Cd3ZnTe3S (R3m)

Cd3ZnTe3S was derived from Cd3ZnSe4 (P-43m) by replacing Se by Te, then replacing 25% of the Te by S in an ordered pattern.

Structure relaxed by PBEsol in the program VASP. Also run on that structure: the hybrid HSE06@PBE (GPAW). Relaxed separately: the machine-learned potential PET-MAD-S 1.6+D3(BJ).

Computing times, on virtual CPUs of a shared Intel Xeon server
Method | k-points | One run
PBEsol (VASP) | 4×4×4 | not given
r2SCAN (GPAW) | 4×4×4 | 3.3 min on 2 CPUs
HSE06@PBE (GPAW) | 2×2×2 | 50 s on 2 CPUs
PET-MAD-S 1.6+D3(BJ) | n/a | under 1 s on 1 CPU
One run is the wall time to compute the 8-atom cell from scratch, at fixed geometry with those k-points, plus any analysis of its bands, orbitals and charges, which differs between methods.

Spin-orbit coupling is left out of the properties listed below, though the crystal holds Te. The formation energy's elemental references include the S8 molecule.

Band gap (eV): PBEsol gives 0.60, HSE06@PBE gives 1.44
Formation energy (eV/atom): PBEsol gives −0.419, PET-MAD-S 1.6+D3(BJ) gives −0.604
Volume per atom (Å³): PBEsol gives 30.04, PET-MAD-S 1.6+D3(BJ) gives 30.24
Bulk modulus (GPa): PBEsol gives 48, PET-MAD-S 1.6+D3(BJ) gives 46

In PBEsol the gap is direct; the valence edge is mainly Te p; the conduction edge is mainly Cd s and Te s.

At 0 K, PBEsol finds no imaginary vibration at the zone centre. Its PBEsol energy of mixing from Cd3ZnTe4 and Cd3ZnS4 in the P-43m structure is +29 meV/atom.

The crystal is trigonal (R3m). Its primitive cell in JSON:
{"lattice_angstrom": [[-6.2175, 0.0159, -0.0159], [-0.0159, -0.0159, -6.2175], [0.0159, -6.2175, -0.0159]], "species": ["Zn", "S", "Te", "Te", "Te", "Cd", "Cd", "Cd"], "fractional": [[0.0198, 0.9802, 0.0198], [0.2403, 0.7597, 0.2403], [0.2374, 0.2381, 0.7619], [0.7619, 0.2381, 0.2374], [0.7619, 0.7626, 0.7619], [0.0101, 0.5157, 0.4843], [0.4843, 0.9899, 0.4843], [0.4843, 0.5157, 0.0101]]}